Relaxed structures: SbSeI

One point defect at a time was put into SbSeI: Se vacancy; I interstitial; F interstitial. The perfect cell has 24 atoms. Its lattice was held, and the atoms relaxed.

A neutral Se vacancy in SbSeI (Pnma), 24-atom cell, relaxed in r2SCAN+D3(BJ) (VASP):
23
Lattice="0 -8.2783 0 8.8368 0 0 0 4.1391 10.5281" pbc="T T T"
Se 7.427 -1.127 0.468
Sb 0.661 -4.917 1.129
Sb 1.023 -0.855 1.422
I 4.329 -7.225 1.821
I 4.425 -3.112 1.832
I 8.661 -3.039 3.418
I 8.595 1.087 3.362
Sb 5.423 -5.166 3.937
Sb 5.446 -1.009 3.877
Se 2.951 -5.17 4.788
Se 2.968 -1.025 4.771
Se 5.861 -3.086 5.748
Se 5.881 1.025 5.766
Sb 3.4 -3.101 6.622
Sb 3.432 0.996 6.638
I 0.033 -5.175 7.019
I 0.157 -1.049 7.153
I 4.573 -1.04 8.693
I 4.572 3.12 8.69
Sb 7.853 -3.458 8.99
Sb 7.96 0.65 9.526
Se 1.371 -3.049 10.038
Se 1.616 1.142 10.042

A neutral Se vacancy in SbSeI (Pnma), 24-atom cell, relaxed in PBE+D3(BJ) (VASP):
23
Lattice="0 -8.2215 0 8.6219 0 0 0 4.1108 10.4097" pbc="T T T"
Se 7.218 -1.118 0.513
Sb 0.641 -4.926 1.11
Sb 1.099 -0.891 1.379
I 4.234 -7.166 1.776
I 4.312 -3.093 1.793
I 8.386 1.097 3.338
I 8.452 -3.007 3.409
Sb 5.389 -1 3.831
Sb 5.363 -5.133 3.908
Se 2.835 -5.137 4.704
Se 2.857 -1.014 4.676
Se 5.753 -3.057 5.732
Se 5.778 1.018 5.75
Sb 3.244 -3.071 6.554
Sb 3.279 0.991 6.559
I 0.041 -5.154 6.926
I 0.151 -1.031 7.044
I 4.482 -1.037 8.64
I 4.466 3.102 8.623
Sb 7.581 -3.426 8.894
Sb 7.68 0.652 9.41
Se 1.379 -3.018 9.883
Se 1.6 1.14 9.883

A neutral I interstitial in SbSeI (Pnma), 24-atom cell, relaxed in r2SCAN+D3(BJ) (VASP):
25
Lattice="0 -8.2783 0 8.8368 0 0 0 4.1391 10.5281" pbc="T T T"
I 4.935 -7.162 0.329
Se 7.513 -5.001 0.559
Se 7.514 -1.043 0.559
Sb 1.112 -5.046 1.446
Sb 1.113 -0.996 1.446
I 4.34 -3.021 1.852
I 3.476 1.118 2.922
I 8.617 1.117 3.432
I 8.698 -3.022 3.521
Sb 5.424 -4.998 4.107
Sb 5.426 -1.042 4.107
Se 2.976 -4.852 5.027
Se 2.976 -1.19 5.028
Se 5.872 1.117 5.806
Se 5.942 -3.02 5.955
Sb 3.4 1.116 6.726
Sb 3.443 -3.022 6.913
I 0.219 -5.049 7.192
I 0.219 -0.995 7.191
I 4.674 -0.668 8.637
I 4.681 2.902 8.631
Sb 7.99 1.118 9.201
Sb 7.849 -3.021 9.362
Se 1.618 1.117 10.116
Se 1.527 -3.021 10.177

A neutral I interstitial in SbSeI (Pnma), 24-atom cell, relaxed in PBE+D3(BJ) (VASP):
25
Lattice="0 -8.2215 0 8.6219 0 0 0 4.1108 10.4097" pbc="T T T"
I 4.779 -7.118 0.342
Se 7.292 -4.971 0.584
Se 7.296 -1.032 0.585
Sb 1.158 -5.002 1.412
Sb 1.163 -1 1.411
I 4.234 -3.002 1.808
I 3.386 1.115 2.934
I 8.385 1.109 3.402
I 8.478 -3 3.499
Sb 5.389 -4.954 4.078
Sb 5.388 -1.045 4.078
Se 2.879 -4.796 4.944
Se 2.878 -1.204 4.942
Se 5.764 1.11 5.79
Se 5.839 -2.999 5.964
Sb 3.216 1.11 6.599
Sb 3.29 -2.999 6.895
I 0.217 -5.018 7.075
I 0.218 -0.984 7.076
I 4.569 -0.651 8.544
I 4.569 2.871 8.542
Sb 7.707 1.11 9.104
Sb 7.604 -3.002 9.224
Se 1.611 1.109 9.938
Se 1.533 -3.001 10.009

A neutral F interstitial in SbSeI (Pnma), 24-atom cell, relaxed in r2SCAN+D3(BJ) (VASP):
25
Lattice="0 -8.2783 0 8.8368 0 0 0 4.1391 10.5281" pbc="T T T"
Se 7.488 -5.174 0.518
Se 7.533 -1.035 0.521
Sb 1.15 -5.174 1.293
Sb 1.192 -1.035 1.367
I 4.411 -7.258 1.903
I 4.411 -3.09 1.903
I 0.144 -2.975 3.354
I 0.144 0.905 3.354
F 6.997 -5.174 3.522
Sb 5.109 -5.174 4.029
Sb 5.493 -1.035 4.055
Se 3.013 -1.035 4.887
Se 2.59 -5.174 5.131
Se 5.834 -3.19 5.803
Se 5.834 1.121 5.803
Sb 3.384 -3.086 6.777
Sb 3.384 1.017 6.777
I 0.066 -1.035 7.017
I 0.025 -5.174 7.121
I 4.71 -1.035 8.78
I 4.571 3.104 8.797
Sb 7.881 -3.089 9.214
Sb 7.881 1.02 9.214
Se 1.54 -3.048 9.968
Se 1.54 0.978 9.968

A neutral F interstitial in SbSeI (Pnma), 24-atom cell, relaxed in PBE+D3(BJ) (VASP):
25
Lattice="0 -8.2215 0 8.6219 0 0 0 4.1108 10.4097" pbc="T T T"
Se 7.26 -5.138 0.55
Se 7.329 -1.028 0.557
Sb 1.174 -5.138 1.305
Sb 1.278 -1.028 1.293
I 4.297 -7.214 1.852
I 4.297 -3.063 1.852
I 0.16 -2.927 3.316
I 0.16 0.871 3.316
F 6.936 -5.138 3.535
Sb 5.006 -5.138 4.013
Sb 5.446 -1.028 4.01
Se 2.911 -1.028 4.783
Se 2.456 -5.138 5.025
Se 5.721 -3.15 5.795
Se 5.721 1.095 5.795
Sb 3.217 -3.044 6.703
Sb 3.217 0.989 6.703
I 0.07 -1.028 6.901
I 8.619 -5.138 7.016
I 4.572 -1.028 8.715
I 4.465 3.083 8.718
Sb 7.611 -3.074 9.116
Sb 7.611 1.019 9.116
Se 1.535 -3.018 9.808
Se 1.535 0.963 9.808
